TaNbV2C3 (R3m)

This crystal was derived from TaNbW2C3 (R3m; itself made from Ta4C3 by substitution) by replacing W by V.

r2SCAN: meta-GGA DFT, gave the structure
HSE06: hybrid DFT, relaxed for itself
PBEsol: plane-wave DFT, relaxed for itself
PET-MAD-S 1.6: machine-learned potential, relaxed for itself

Computing times, on virtual CPUs of a shared AMD EPYC server
Method | k-points | One run
r2SCAN | 14×14×14 | 2.8 min on 1 CPU
PBEsol | 14×14×14 | 94 s on 1 CPU
HSE06 | 11×11×11 | 2.2 min on 12 CPUs
PET-MAD-S 1.6 | n/a | under 1 s on 1 CPU
PBEsol+DMFT (w2dynamics) | 12×12×12 | not given
One run is the wall time to compute the 7-atom cell from scratch, at fixed geometry with those k-points, plus any analysis of its bands, orbitals and charges, which differs between methods. DMFT's k-points and times are for primitive cells, which can have fewer atoms, and one run covers its bands and all the iterations of its loop.

The formation energy's elemental references include diamond-cubic C. HSE06 tends to make a metal's bands too wide and its moments too large, so a GGA is often nearer to measurement. The density of states is a broadened average over interpolated bands, and can be 20% or more from the value at the Fermi level itself.

The crystal is trigonal (R3m). Its primitive cell in POSCAR format:
TaNbV2C3
1.0
1.5114 2.6178 0
-1.5114 2.6178 0
0 -1.7452 9.8435
C Nb Ta V
3 1 1 2
Direct
0.4995 0.4995 0.4984
0.0074 0.0074 0.0223
0.9129 0.9129 0.7386
0.7903 0.7903 0.371
0.6259 0.6259 0.8778
0.3739 0.3739 0.1217
0.2051 0.2051 0.6152

At 0 K, PET-MAD-S 1.6 finds no imaginary vibration at the zone centre.

Property | r2SCAN | HSE06 | PBEsol | PET-MAD-S 1.6
Formation energy (eV/atom) | −0.564 | −0.575 | −0.511 | −0.588
Volume per atom (Å³) | 11.13 | 10.93 | 10.92 | 11.12
Bulk modulus (GPa) | n/a | n/a | 264 | 218
Density of states at E_F (states/eV per atom) | 0.44 | 0.26 | 0.53 | n/a
Highest phonon at Γ (cm⁻¹) | n/a | n/a | 714 | 705

It has no band gap in r2SCAN. It has none in HSE06 either. Dynamical mean-field theory (PBEsol+DMFT in w2dynamics; U = 3 eV and J = 0.48 eV on Nb d; U = 4.9 eV and J = 0.64 eV on V d) describes the paramagnet at 600 K. Such results depend on U and J. The paramagnet is a Fermi liquid. It has a mass enhancement of 1.1 and no large unscreened d moment.